Relaxed structures: In3Al5PAs7

One point defect at a time was put into In3Al5PAs7: Al vacancy (site 5 of 5); As vacancy (site 1 of 7); Al-on-In antisite (site 1 of 3). The perfect cell has 48 atoms. Its lattice was held, and the atoms relaxed.

A neutral Al vacancy (site 5 of 5) in In3Al5PAs7 (R3m), 48-atom cell, spin-polarized, relaxed in r2SCAN:
47
Lattice="-6.1578 -3.5552 0 6.1578 -3.5552 0 2.0526 1.1851 26.9274" pbc="T T T"
As 0 -4.74 0.645
As -2.053 -1.186 0.644
As 2.051 -1.185 0.644
Al 0 -4.74 3.093
Al -2.053 -1.186 3.093
Al 2.051 -1.185 3.093
As -4.106 -2.371 3.887
As -0.001 -2.37 3.887
As 4.104 -2.371 3.886
In -4.105 -2.37 6.512
In 0 -2.37 6.512
In 4.105 -2.37 6.512
As -2.053 -3.556 7.561
As 2.052 -3.555 7.561
As 0 0 7.561
In -2.052 -3.555 10.178
In 2.052 -3.555 10.178
In 0 0.001 10.178
As 0 -4.74 11.209
As -2.052 -1.185 11.206
As 2.053 -1.185 11.206
Al 0 -4.74 13.664
Al -2.052 -1.185 13.661
Al 2.053 -1.185 13.661
P -4.104 -2.371 14.338
P 0 -2.368 14.338
P 4.104 -2.371 14.338
In -4.102 -2.371 16.913
In 0.001 -2.367 16.913
In 4.104 -2.371 16.913
As -2.045 -3.559 17.941
As 2.047 -3.559 17.94
As 6.158 -3.547 17.941
Al -2.047 -3.558 20.416
Al 2.048 -3.558 20.416
Al 6.158 -3.549 20.416
As -2.052 -1.185 21.129
As 2.053 -1.185 21.129
As 0.001 -4.74 21.165
Al 4.105 -4.74 23.601
Al 2.053 -1.186 23.601
As 2.039 -5.918 24.313
As 0 -2.385 24.313
As 4.12 -2.362 24.312
Al 2.042 -5.92 26.754
Al -0.001 -2.381 26.754
Al 4.114 -2.365 26.753

A neutral Al vacancy (site 5 of 5) in In3Al5PAs7 (R3m), 48-atom cell, spin-polarized, relaxed in PBEsol (doubtful):
47
Lattice="-6.148 -3.5496 0 6.148 -3.5496 0 2.0493 1.1832 26.8512" pbc="T T T"
As 0.004 -4.73 0.599
As -2.05 -1.189 0.598
As 2.044 -1.181 0.598
Al 0.004 -4.731 3.059
Al -2.05 -1.189 3.058
Al 2.044 -1.181 3.058
As 4.097 -2.367 3.847
As -4.1 -2.367 3.86
As -0.001 -2.367 3.86
In -4.098 -2.366 6.489
In 0 -2.366 6.489
In 4.099 -2.366 6.477
As -2.049 -3.552 7.533
As 2.051 -3.549 7.533
As 6.146 -3.548 7.533
In -2.047 -3.551 10.151
In 2.05 -3.549 10.151
In 6.148 -3.547 10.151
As 0.001 -4.732 11.188
As -2.049 -1.183 11.181
As 2.05 -1.182 11.181
Al -2.048 -1.183 13.644
Al 2.05 -1.182 13.644
Al 0.001 -4.732 13.652
P -4.094 -2.368 14.321
P 0.001 -2.362 14.321
P 4.096 -2.368 14.32
In -4.094 -2.367 16.893
In 0.002 -2.362 16.893
In 4.097 -2.368 16.892
As -2.035 -3.557 17.926
As 2.037 -3.557 17.927
As 6.149 -3.533 17.926
Al -2 -3.579 20.406
Al 1.998 -3.579 20.407
Al 6.147 -3.492 20.406
As -2.05 -1.184 21.054
As 2.048 -1.183 21.054
As -0.002 -4.734 21.356
Al -2.049 -1.185 23.522
Al 2.048 -1.182 23.522
As 1.969 -5.868 24.17
As 0.001 -2.46 24.17
As 4.175 -2.322 24.169
Al 2.032 -5.906 26.624
Al 0 -2.386 26.624
Al 4.116 -2.356 26.624

A neutral As vacancy (site 1 of 7) in In3Al5PAs7 (R3m), 48-atom cell, spin-polarized, relaxed in r2SCAN:
47
Lattice="-6.1578 -3.5552 0 6.1578 -3.5552 0 2.0526 1.1851 26.9274" pbc="T T T"
Al 0.025 -6.963 0.07
Al -1.912 -3.607 0.07
As -2.026 -1.177 0.693
As 2.073 -1.166 0.693
Al -0.08 -4.786 2.695
Al 4.061 -4.761 3.13
Al 2.013 -1.213 3.13
As 1.948 -5.916 3.777
As -0.044 -2.465 3.777
As 4.106 -2.369 3.815
In 1.991 -5.914 6.443
In -0.021 -2.429 6.443
In 4.119 -2.362 6.472
As 2.052 -3.555 7.491
As -2.101 -3.546 7.485
As -0.016 -0.046 7.485
In -2.067 -3.556 10.122
In 2.045 -3.56 10.128
In -0.008 -0.013 10.122
As -0.012 -4.747 11.148
As -2.061 -1.189 11.163
As 2.045 -1.19 11.163
Al -0.003 -4.742 13.612
Al -2.055 -1.187 13.62
Al 2.05 -1.186 13.62
P 2.05 -5.925 14.32
P -0.001 -2.373 14.32
P 4.103 -2.371 14.32
In 2.057 -5.918 16.9
In 0.009 -2.37 16.9
In 4.109 -2.368 16.898
As -2.047 -3.552 17.93
As 2.061 -3.55 17.947
As 0.006 0.003 17.93
Al -2.04 -3.547 20.385
Al 2.07 -3.545 20.407
Al 0.014 0.007 20.385
As 0.01 -4.735 21.185
As -2.028 -1.184 21.195
As 2.065 -1.164 21.195
Al 0.029 -4.723 23.662
Al -2.019 -1.191 23.676
Al 2.064 -1.153 23.676
As 4.103 -2.372 24.434
As 2.074 -5.872 24.5
As 0.057 -2.378 24.5
Al 4.13 -2.356 26.89

A neutral As vacancy (site 1 of 7) in In3Al5PAs7 (R3m), 48-atom cell, spin-polarized, relaxed in PBEsol (doubtful: it relaxed to a cell whose proportions differ from the given one's by over 8%):
47
Lattice="-6.148 -3.5496 0 6.148 -3.5496 0 2.0493 1.1832 26.8512" pbc="T T T"
Al 1.97 -3.596 0.032
Al 0.024 -6.934 0.083
Al -1.894 -3.611 0.083
As 4.112 -4.72 0.683
As 2.067 -1.178 0.683
Al -0.034 -4.753 2.638
Al 4.08 -4.741 3.12
Al 2.033 -1.195 3.12
As 1.963 -5.887 3.762
As -0.019 -2.456 3.762
As 4.142 -2.342 3.781
In 1.998 -5.891 6.418
In -0.004 -2.423 6.418
In 4.139 -2.343 6.433
As -2.087 -3.53 7.455
As 2.075 -3.535 7.458
As -0.002 -0.042 7.455
In -2.058 -3.546 10.085
In 2.052 -3.548 10.09
In -0.001 -0.009 10.085
As -0.005 -4.735 11.105
As -2.05 -1.184 11.124
As 2.048 -1.184 11.124
Al -0.002 -4.734 13.574
Al -2.05 -1.184 13.584
Al 2.048 -1.183 13.584
P 2.047 -5.914 14.277
P 0 -2.369 14.277
P 4.098 -2.367 14.276
In 2.048 -5.91 16.846
In 0.005 -2.37 16.846
In 4.096 -2.368 16.845
As -2.05 -3.549 17.872
As 2.051 -3.549 17.896
As 0 -0.001 17.872
Al -2.048 -3.548 20.329
Al 0.002 0.001 20.329
Al 2.053 -3.548 20.361
As -0.008 -4.737 21.138
As -2.036 -1.19 21.14
As 2.051 -1.168 21.14
Al 0.002 -4.731 23.62
Al -2.033 -1.194 23.621
Al 2.048 -1.163 23.621
As 2.056 -5.871 24.441
As 0.042 -2.383 24.441
As 4.069 -2.384 24.407

A neutral Al-on-In antisite (site 1 of 3) in In3Al5PAs7 (R3m), 48-atom cell, relaxed in r2SCAN:
48
Lattice="-6.1578 -3.5552 0 6.1578 -3.5552 0 2.0526 1.1851 26.9274" pbc="T T T"
As 0 -4.73 0.719
As -2.044 -1.19 0.719
As 2.044 -1.19 0.719
Al 0 -4.721 3.19
Al -2.036 -1.195 3.19
Al 2.036 -1.195 3.19
As -4.105 -2.37 3.924
As 4.105 -2.37 3.924
As 0 -2.37 4.071
In -4.105 -2.37 6.561
Al 0 -2.37 6.577
In 4.105 -2.37 6.561
As -1.948 -3.495 7.495
As 1.948 -3.495 7.495
As 0 -0.12 7.495
In -2.035 -3.545 10.128
In 2.035 -3.545 10.128
In 0 -0.02 10.128
As 0 -4.756 11.149
As 4.092 -4.732 11.149
As 2.066 -1.177 11.149
Al 0 -4.745 13.601
Al 4.101 -4.738 13.601
Al 2.057 -1.183 13.601
P -4.105 -2.37 14.295
P 0 -2.37 14.282
P 4.105 -2.37 14.295
In -4.105 -2.37 16.865
In 0 -2.37 16.856
In 4.106 -2.37 16.865
As -2.051 -3.554 17.886
As 2.051 -3.554 17.886
As 0.001 -0.002 17.886
Al -2.052 -3.555 20.336
Al 2.052 -3.554 20.336
Al 0 -0.001 20.336
As 0 -4.741 21.121
As -2.053 -1.185 21.121
As 2.053 -1.185 21.125
Al 0 -4.74 23.591
Al -2.053 -1.185 23.591
Al 2.053 -1.185 23.597
As 2.053 -5.923 24.385
As -0.002 -2.372 24.385
As 4.108 -2.372 24.385
Al 2.053 -5.921 26.854
Al -0.004 -2.372 26.854
Al 4.109 -2.372 26.854

A neutral Al-on-In antisite (site 1 of 3) in In3Al5PAs7 (R3m), 48-atom cell, relaxed in PBEsol (doubtful: it relaxed to a cell whose proportions differ from the given one's by over 8%):
48
Lattice="-6.148 -3.5496 0 6.148 -3.5496 0 2.0493 1.1832 26.8512" pbc="T T T"
As 0 -4.723 0.719
As -2.041 -1.188 0.719
As 2.041 -1.188 0.719
Al 0 -4.713 3.188
Al -2.033 -1.193 3.188
Al 2.032 -1.193 3.188
As -4.099 -2.367 3.92
As 4.098 -2.367 3.92
As 0 -2.366 4.064
In -4.098 -2.366 6.549
In 4.099 -2.366 6.549
Al 0 -2.366 6.563
As -1.948 -3.491 7.48
As 1.949 -3.491 7.48
As 0 -0.116 7.48
In -2.031 -3.539 10.103
In 2.032 -3.539 10.103
In 0 -0.02 10.103
As 0 -4.749 11.118
As 4.085 -4.724 11.118
As 2.064 -1.175 11.118
Al 0 -4.737 13.569
Al 4.095 -4.73 13.569
Al 2.053 -1.181 13.569
P 0 -2.366 14.237
P -4.099 -2.366 14.251
P 4.099 -2.366 14.251
In -4.098 -2.366 16.809
In 0 -2.366 16.799
In 4.099 -2.366 16.809
As -2.048 -3.549 17.824
As 2.048 -3.548 17.824
As 0.001 -0.003 17.824
Al -2.049 -3.55 20.272
Al 2.048 -3.548 20.272
Al 0 -0.002 20.272
As 0 -4.734 21.054
As -2.05 -1.183 21.054
As 2.05 -1.183 21.059
Al 0 -4.733 23.522
Al -2.05 -1.183 23.522
Al 2.049 -1.183 23.529
As 2.049 -5.913 24.314
As -0.003 -2.368 24.313
As 4.101 -2.368 24.314
Al 2.049 -5.911 26.781
Al -0.004 -2.369 26.781
Al 4.103 -2.369 26.781
